Crystal record: In4SnTe5 (I4/mmm)

The starting structure is a calculated one from the Alexandria database (agm006089714).

How was it computed?
r2SCAN: meta-GGA DFT (our DFT code), gave the structure
PBEsol: plane-wave DFT (our DFT code), relaxed for itself
PET-OMAD-S: machine-learned potential, relaxed for itself

Computing times, on virtual CPUs of a shared Intel Xeon server
Method | k-points | One run
r2SCAN (our DFT code) | 7×7×7 | 2 min on 1 CPU
r2SCAN (VASP) | 7×7×7 | not given
PBEsol (our DFT code) | 7×7×7 | 1.8 min on 1 CPU
r2SCAN+D3(BJ)+SOC (our DFT code) | 7×7×7 | 2.1 min on 4 CPUs
HSE06 (our DFT code) | 7×7×7 | 79 s on 16 CPUs
PET-OMAD-S | n/a | under 1 s on 1 CPU
One run is the wall time to compute the 10-atom cell from scratch, at fixed geometry with those k-points, plus any analysis of its bands, orbitals and charges, which differs between methods.

The density of states is a broadened average over interpolated bands, and can be 20% or more from the value at the Fermi level itself.

Where are the atoms?
The crystal is tetragonal (I4/mmm). Its primitive cell in extended XYZ format, in Å:
10
Lattice="0 -4.4253 0 -4.4253 0 0 2.2127 -2.2127 -15.6796" pbc="T T T"
In -2.213 -2.213 -9.405
In 0 -4.425 -6.275
In -2.213 -2.213 -3.144
In 0 -4.425 -12.536
Sn 0 0 0
Te -2.213 -2.213 0
Te -2.213 -2.213 -12.532
Te 0 -4.425 -3.147
Te -2.213 -2.213 -6.277
Te 0 -4.425 -9.402

What is known of its stability?
At 0 K, PBEsol finds no imaginary vibration at the zone centre.

What does the calculation predict?
Property | Method and value
Formation energy (eV/atom) | r2SCAN gives −0.351, PBEsol gives −0.276, PET-OMAD-S gives −0.295
Volume per atom (Å³) | r2SCAN gives 30.71, PBEsol gives 29.62, PET-OMAD-S gives 29.42
Bulk modulus (GPa) | PBEsol gives 48, PET-OMAD-S gives 44
Density of states at E_F (states/eV per atom) | r2SCAN gives 0.48, PBEsol gives 0.49
Highest phonon at Γ (cm⁻¹) | PBEsol gives 118, PET-OMAD-S gives 117

It has no band gap in r2SCAN, and the states at the Fermi level are mainly Te p and In s. It has none in HSE06 either.